Relaxed structures: In2Al3N5

Hydrostatic pressure was applied to In2Al3N5. The atoms and the lattice relaxed at each pressure.

In2Al3N5 (R3m), relaxed in r2SCAN+D4:
{"group": "R3m", "cell": {"a": 3.247, "c": 40.412}, "sites": [["Al", "3a", 0, 0, 0.2023], ["Al", "3a", 0, 0, 0.3997], ["Al", "3a", 0, 0, 0.5969], ["In", "3a", 0, 0, 0.8007], ["In", "3a", 0, 0, 0.9981], ["N", "3a", 0, 0, 0.1566], ["N", "3a", 0, 0, 0.3539], ["N", "3a", 0, 0, 0.5504], ["N", "3a", 0, 0, 0.747], ["N", "3a", 0, 0, 0.9444]]}

In2Al3N5 (R3m), at 5 GPa, relaxed in r2SCAN:
{"group": "R3m", "cell": {"a": 3.224, "c": 40.201}, "sites": [["Al", "3a", 0, 0, 0.4031], ["Al", "3a", 0, 0, 0.6002], ["Al", "3a", 0, 0, 0.7976], ["In", "3a", 0, 0, 0.002], ["In", "3a", 0, 0, 0.1994], ["N", "3a", 0, 0, 0.0557], ["N", "3a", 0, 0, 0.253], ["N", "3a", 0, 0, 0.4496], ["N", "3a", 0, 0, 0.646], ["N", "3a", 0, 0, 0.8433]]}

In2Al3N5 (R3m), at 5 GPa, relaxed in PBEsol:
{"group": "R3m", "cell": {"a": 3.225, "c": 40.131}, "sites": [["Al", "3a", 0, 0, 0.4029], ["Al", "3a", 0, 0, 0.6001], ["Al", "3a", 0, 0, 0.7976], ["In", "3a", 0, 0, 0.0021], ["In", "3a", 0, 0, 0.1994], ["N", "3a", 0, 0, 0.0556], ["N", "3a", 0, 0, 0.253], ["N", "3a", 0, 0, 0.4497], ["N", "3a", 0, 0, 0.6461], ["N", "3a", 0, 0, 0.8435]]}

In2Al3N5 (R3m), at 10 GPa, relaxed in r2SCAN:
{"group": "R3m", "cell": {"a": 3.196, "c": 39.929}, "sites": [["Al", "3a", 0, 0, 0.4031], ["Al", "3a", 0, 0, 0.6002], ["Al", "3a", 0, 0, 0.7975], ["In", "3a", 0, 0, 0.0022], ["In", "3a", 0, 0, 0.1995], ["N", "3a", 0, 0, 0.0557], ["N", "3a", 0, 0, 0.253], ["N", "3a", 0, 0, 0.4496], ["N", "3a", 0, 0, 0.6459], ["N", "3a", 0, 0, 0.8432]]}

In2Al3N5 (R3m), at 10 GPa, relaxed in PBEsol:
{"group": "R3m", "cell": {"a": 3.195, "c": 39.849}, "sites": [["Al", "3a", 0, 0, 0.4029], ["Al", "3a", 0, 0, 0.6001], ["Al", "3a", 0, 0, 0.7975], ["In", "3a", 0, 0, 0.0022], ["In", "3a", 0, 0, 0.1996], ["N", "3a", 0, 0, 0.0556], ["N", "3a", 0, 0, 0.253], ["N", "3a", 0, 0, 0.4496], ["N", "3a", 0, 0, 0.646], ["N", "3a", 0, 0, 0.8434]]}

In2Al3N5 (R3m), at 15 GPa, relaxed in r2SCAN:
{"group": "R3m", "cell": {"a": 3.17, "c": 39.686}, "sites": [["Al", "3a", 0, 0, 0.2025], ["Al", "3a", 0, 0, 0.3998], ["Al", "3a", 0, 0, 0.5969], ["In", "3a", 0, 0, 0.8004], ["In", "3a", 0, 0, 0.9977], ["N", "3a", 0, 0, 0.1569], ["N", "3a", 0, 0, 0.3541], ["N", "3a", 0, 0, 0.5504], ["N", "3a", 0, 0, 0.747], ["N", "3a", 0, 0, 0.9443]]}

In2Al3N5 (R3m), at 15 GPa, relaxed in PBEsol:
{"group": "R3m", "cell": {"a": 3.169, "c": 39.598}, "sites": [["Al", "3a", 0, 0, 0.4029], ["Al", "3a", 0, 0, 0.6], ["Al", "3a", 0, 0, 0.7974], ["In", "3a", 0, 0, 0.0024], ["In", "3a", 0, 0, 0.1997], ["N", "3a", 0, 0, 0.0557], ["N", "3a", 0, 0, 0.253], ["N", "3a", 0, 0, 0.4496], ["N", "3a", 0, 0, 0.646], ["N", "3a", 0, 0, 0.8433]]}

In2Al3N5 (R3m), at 20 GPa, relaxed in r2SCAN:
{"group": "R3m", "cell": {"a": 3.146, "c": 39.466}, "sites": [["Al", "3a", 0, 0, 0.2026], ["Al", "3a", 0, 0, 0.3999], ["Al", "3a", 0, 0, 0.5969], ["In", "3a", 0, 0, 0.8003], ["In", "3a", 0, 0, 0.9975], ["N", "3a", 0, 0, 0.157], ["N", "3a", 0, 0, 0.3542], ["N", "3a", 0, 0, 0.5505], ["N", "3a", 0, 0, 0.747], ["N", "3a", 0, 0, 0.9442]]}

In2Al3N5 (R3m), at 20 GPa, relaxed in PBEsol:
{"group": "R3m", "cell": {"a": 3.144, "c": 39.372}, "sites": [["Al", "3a", 0, 0, 0.403], ["Al", "3a", 0, 0, 0.6], ["Al", "3a", 0, 0, 0.7973], ["In", "3a", 0, 0, 0.0025], ["In", "3a", 0, 0, 0.1998], ["N", "3a", 0, 0, 0.0557], ["N", "3a", 0, 0, 0.2531], ["N", "3a", 0, 0, 0.4496], ["N", "3a", 0, 0, 0.6459], ["N", "3a", 0, 0, 0.8432]]}

In2Al3N5 (R3m), at 20 GPa, relaxed in r2SCAN+D4:
{"group": "R3m", "cell": {"a": 3.139, "c": 39.389}, "sites": [["Al", "3a", 0, 0, 0.4031], ["Al", "3a", 0, 0, 0.6001], ["Al", "3a", 0, 0, 0.7974], ["In", "3a", 0, 0, 0.0025], ["In", "3a", 0, 0, 0.1997], ["N", "3a", 0, 0, 0.0558], ["N", "3a", 0, 0, 0.253], ["N", "3a", 0, 0, 0.4495], ["N", "3a", 0, 0, 0.6458], ["N", "3a", 0, 0, 0.843]]}
